Relaxed structures: LiBaAs

In LiBaAs, every As atom was replaced by P or Bi. Each began in the structure of LiBaAs, and the atoms and the lattice relaxed within its symmetry.

LiBaAs (P4/nmm), relaxed in PBEsol (VASP):
{"group": "P4/nmm", "origin": 2, "cell": {"a": 4.604, "c": 7.19}, "sites": [["As", "2c", 0.25, 0.25, 0.2051], ["Ba", "2c", 0.25, 0.25, 0.6823], ["Li", "2a", 0.25, 0.75, 0]]}

LiBaAs (P4/nmm), relaxed in r2SCAN (VASP):
{"group": "P4/nmm", "origin": 2, "cell": {"a": 4.664, "c": 7.262}, "sites": [["As", "2c", 0.25, 0.25, 0.2048], ["Ba", "2c", 0.25, 0.25, 0.6832], ["Li", "2a", 0.25, 0.75, 0]]}

LiBaAs (P4/nmm), relaxed in vdW-DF3-opt1 (Quantum ESPRESSO):
{"group": "P4/nmm", "origin": 2, "cell": {"a": 4.62, "c": 7.204}, "sites": [["As", "2c", 0.25, 0.25, 0.2047], ["Ba", "2c", 0.25, 0.25, 0.6813], ["Li", "2a", 0.25, 0.75, 0]]}

LiBaP (P4/nmm), relaxed in PBEsol (VASP):
{"group": "P4/nmm", "origin": 2, "cell": {"a": 4.481, "c": 7.062}, "sites": [["Ba", "2c", 0.25, 0.25, 0.6808], ["Li", "2a", 0.25, 0.75, 0], ["P", "2c", 0.25, 0.25, 0.2023]]}

LiBaP (P4/nmm), relaxed in r2SCAN (VASP):
{"group": "P4/nmm", "origin": 2, "cell": {"a": 4.548, "c": 7.129}, "sites": [["Ba", "2c", 0.25, 0.25, 0.6823], ["Li", "2a", 0.25, 0.75, 0], ["P", "2c", 0.25, 0.25, 0.2021]]}

LiBaP (P4/nmm), relaxed in vdW-DF3-opt1 (Quantum ESPRESSO):
{"group": "P4/nmm", "origin": 2, "cell": {"a": 4.5, "c": 7.075}, "sites": [["Ba", "2c", 0.25, 0.25, 0.68], ["Li", "2a", 0.25, 0.75, 0], ["P", "2c", 0.25, 0.25, 0.2017]]}

LiBaBi (P4/nmm), relaxed in vdW-DF3-opt1 (Quantum ESPRESSO):
{"group": "P4/nmm", "origin": 2, "cell": {"a": 4.982, "c": 7.618}, "sites": [["Ba", "2c", 0.25, 0.25, 0.6862], ["Bi", "2c", 0.25, 0.25, 0.2113], ["Li", "2a", 0.25, 0.75, 0]]}

LiBaP (P4/nmm), held on the lattice of LiBaAs, relaxed in HSE06 (VASP):
{"group": "P4/nmm", "origin": 2, "cell": {"a": 4.654, "c": 7.249}, "sites": [["Ba", "2c", 0.25, 0.25, 0.6877], ["Li", "2a", 0.25, 0.75, 0], ["P", "2c", 0.25, 0.25, 0.2032]]}

LiBaP (P4/nmm), held on the lattice of LiBaAs, relaxed in PBEsol (VASP):
{"group": "P4/nmm", "origin": 2, "cell": {"a": 4.604, "c": 7.19}, "sites": [["Ba", "2c", 0.25, 0.25, 0.6847], ["Li", "2a", 0.25, 0.75, 0], ["P", "2c", 0.25, 0.25, 0.2038]]}

LiBaP (P4/nmm), held on the lattice of LiBaAs, relaxed in r2SCAN (VASP):
{"group": "P4/nmm", "origin": 2, "cell": {"a": 4.664, "c": 7.262}, "sites": [["Ba", "2c", 0.25, 0.25, 0.6856], ["Li", "2a", 0.25, 0.75, 0], ["P", "2c", 0.25, 0.25, 0.2033]]}

LiBaP (P4/nmm), held on the lattice of LiBaAs, relaxed in vdW-DF3-opt1 (Quantum ESPRESSO):
{"group": "P4/nmm", "origin": 2, "cell": {"a": 4.62, "c": 7.204}, "sites": [["Ba", "2c", 0.25, 0.25, 0.6835], ["Li", "2a", 0.25, 0.75, 0], ["P", "2c", 0.25, 0.25, 0.2035]]}
